Mg4Ta2Pd3Ir3 (P4/mmm)

Mg4Ta2Pd3Ir3 was derived from Mg2TaPt3 (P4/mmm) by making a 1 + 1 superlattice of Pt and Pd (110) planes, then replacing Pt by Ir.

We optimised the atoms and lattice with plane-wave r2SCAN in our DFT code, keeping the symmetry. For comparison we relaxed it with the hybrid HSE06 (our DFT code), PBEsol (our DFT code) and the machine-learned potential PET-OMat-S.

Computing times, on virtual CPUs of a shared AMD EPYC server
Method | k-points | One run
r2SCAN (our DFT code) | 8×8×3 | 59 s on 1 CPU
r2SCAN (VASP) | 8×8×3 | not given
PBEsol (our DFT code) | 8×8×3 | 30 s on 1 CPU
r2SCAN+rVV10 (our DFT code) | 8×8×3 | 36 s on 1 CPU
HSE12s (our DFT code) | 8×8×3 | 62 s on 8 CPUs
HSE06 (our DFT code) | 8×8×3 | 45 s on 8 CPUs
PET-OMat-S | n/a | under 1 s on 1 CPU
PBEsol+DMFT (w2dynamics) | 8×8×4 | not given
One run is the wall time to compute the 12-atom cell from scratch, at fixed geometry with those k-points, plus any analysis of its bands, orbitals and charges, which differs between methods. DMFT's k-points and times are for primitive cells, which can have fewer atoms, and one run covers its bands and all the iterations of its loop.

r2SCAN: This metal's shear constants change too much with the k-mesh or smearing to give. HSE06 tends to make a metal's bands too wide and its moments too large, so a GGA is often nearer to measurement. The density of states is a broadened average over interpolated bands, and can be 20% or more from the value at the Fermi level itself.

data_Mg4Ta2Pd3Ir3
_symmetry_space_group_name_H-M 'P4/mmm'
_symmetry_Int_Tables_number 123
_cell_length_a 4.252
_cell_length_b 4.252
_cell_length_c 10.283
_cell_angle_alpha 90
_cell_angle_beta 90
_cell_angle_gamma 90
loop_
_atom_site_label
_atom_site_fract_x
_atom_site_fract_y
_atom_site_fract_z
Mg1 0 0.5 0.342
Ta1 0 0.5 0
Pd1 0.5 0.5 0.5
Ir1 0 0 0.5
Pd2 0.5 0.5 0.177
Ir2 0 0 0.1645

Property | r2SCAN | HSE06 | PBEsol | PET-OMat-S
Formation energy (eV/atom) | −0.528 | −0.607 | −0.480 | −0.519
Volume per atom (Å³) | 15.49 | 15.46 | 15.34 | 15.91
Bulk modulus (GPa) | 140 | 136 | 146 | 130
Density of states within 0.4 eV of E_F (states/eV per atom) | 0.52 | 0.44 | 0.52 | n/a
Shear modulus (GPa) | n/a | n/a | 67 | 47
Debye temperature from elasticity (K) | n/a | n/a | 313 | 266

It has no band gap in r2SCAN, and the states at the Fermi level are mainly Ta d and Ir d. It has none in HSE12s or HSE06 either. Dynamical mean-field theory (PBEsol+DMFT in w2dynamics; U = 5.1 eV and J = 0.7 eV on Pd d) describes the paramagnet at 600 K. Such results depend on U and J. The paramagnet is a Fermi liquid. It has a mass enhancement of 1.0 and no large unscreened d moment.

At 0 K, PBEsol finds no imaginary vibration at the zone centre, though PET-OMat-S finds a vibration that is very soft or unstable.